Relaxed structures: Bi2Sb2Se3Te3

A uniaxial stress strained Bi2Sb2Se3Te3 along [1-100]. Positive strain is tensile. The atoms and the rest of the lattice relaxed, so that the only stress is the imposed one.

Bi2Sb2Se3Te3 (R3m), relaxed in PBE+D3(BJ) (VASP):
{"group": "R3m", "cell": {"a": 4.206, "c": 58.287}, "sites": [["Bi", "3a", 0, 0, 0.3037], ["Bi", "3a", 0, 0, 0.7999], ["Sb", "3a", 0, 0, 0.1958], ["Sb", "3a", 0, 0, 0.6995], ["Se", "3a", 0, 0, 0.0022], ["Se", "3a", 0, 0, 0.1065], ["Se", "3a", 0, 0, 0.4985], ["Te", "3a", 0, 0, 0.3958], ["Te", "3a", 0, 0, 0.6056], ["Te", "3a", 0, 0, 0.8923]]}

Bi2Sb2Se3Te3 (R3m), -2% uniaxial strain along [1-100], relaxed in PBE+D3(BJ) (VASP):
{"group": "Cm", "cell": {"a": 7.139, "b": 4.228, "c": 19.765, "beta": 97.68}, "sites": [["Bi", "2a", 0.1968, 0.5, 0.0889], ["Bi", "2a", 0.2, 0, 0.6001], ["Sb", "2a", 0.3003, 0, 0.9015], ["Sb", "2a", 0.3035, 0.5, 0.4125], ["Se", "2a", 0.0016, 0.5, 0.5043], ["Se", "2a", 0.3938, 0.5, 0.6803], ["Se", "2a", 0.4982, 0.5, 0.9935], ["Te", "2a", 0.1039, 0.5, 0.8127], ["Te", "2a", 0.1069, 0, 0.323], ["Te", "2a", 0.395, 0, 0.1831]]}

Bi2Sb2Se3Te3 (R3m), -1% uniaxial strain along [1-100], relaxed in PBE+D3(BJ) (VASP):
{"group": "Cm", "cell": {"a": 7.212, "b": 4.217, "c": 19.671, "beta": 97.4}, "sites": [["Bi", "2a", 0.1966, 0.5, 0.0888], ["Bi", "2a", 0.2, 0, 0.6001], ["Sb", "2a", 0.3004, 0, 0.9015], ["Sb", "2a", 0.3038, 0.5, 0.4125], ["Se", "2a", 0.0015, 0.5, 0.5044], ["Se", "2a", 0.3936, 0.5, 0.6804], ["Se", "2a", 0.498, 0.5, 0.9935], ["Te", "2a", 0.104, 0.5, 0.8126], ["Te", "2a", 0.1073, 0, 0.323], ["Te", "2a", 0.3947, 0, 0.1831]]}

Bi2Sb2Se3Te3 (R3m), +1% uniaxial strain along [1-100], relaxed in PBE+D3(BJ) (VASP):
{"group": "Cm", "cell": {"a": 7.358, "b": 4.197, "c": 19.484, "beta": 96.89}, "sites": [["Bi", "2a", 0.1959, 0.5, 0.0888], ["Bi", "2a", 0.2004, 0, 0.6003], ["Sb", "2a", 0.3004, 0, 0.9013], ["Sb", "2a", 0.3046, 0.5, 0.4125], ["Se", "2a", 0.0015, 0.5, 0.5046], ["Se", "2a", 0.3935, 0.5, 0.6804], ["Se", "2a", 0.4975, 0.5, 0.9935], ["Te", "2a", 0.1041, 0.5, 0.8124], ["Te", "2a", 0.108, 0, 0.323], ["Te", "2a", 0.394, 0, 0.1831]]}

Bi2Sb2Se3Te3 (R3m), +2% uniaxial strain along [1-100], relaxed in PBE+D3(BJ) (VASP):
{"group": "Cm", "cell": {"a": 7.431, "b": 4.187, "c": 19.389, "beta": 96.62}, "sites": [["Bi", "2a", 0.1954, 0.5, 0.0887], ["Bi", "2a", 0.2007, 0, 0.6005], ["Sb", "2a", 0.3004, 0, 0.9012], ["Sb", "2a", 0.3052, 0.5, 0.4126], ["Se", "2a", 0.0015, 0.5, 0.5047], ["Se", "2a", 0.3933, 0.5, 0.6805], ["Se", "2a", 0.4973, 0.5, 0.9935], ["Te", "2a", 0.1043, 0.5, 0.8123], ["Te", "2a", 0.1085, 0, 0.3231], ["Te", "2a", 0.3935, 0, 0.1831]]}

Bi2Sb2Se3Te3 (R3m), +2% uniaxial strain along [1-100], other dimensions held, relaxed in PBE+D3(BJ) (VASP):
{"group": "Cm", "cell": {"a": 7.431, "b": 4.206, "c": 19.586, "beta": 97.27}, "sites": [["Bi", "2a", 0.1967, 0.5, 0.0884], ["Bi", "2a", 0.202, 0, 0.5999], ["Sb", "2a", 0.2988, 0, 0.9018], ["Sb", "2a", 0.3037, 0.5, 0.413], ["Se", "2a", 0.0017, 0.5, 0.5045], ["Se", "2a", 0.3963, 0.5, 0.6791], ["Se", "2a", 0.4974, 0.5, 0.9936], ["Te", "2a", 0.1012, 0.5, 0.8136], ["Te", "2a", 0.1056, 0, 0.3242], ["Te", "2a", 0.3966, 0, 0.1819]]}
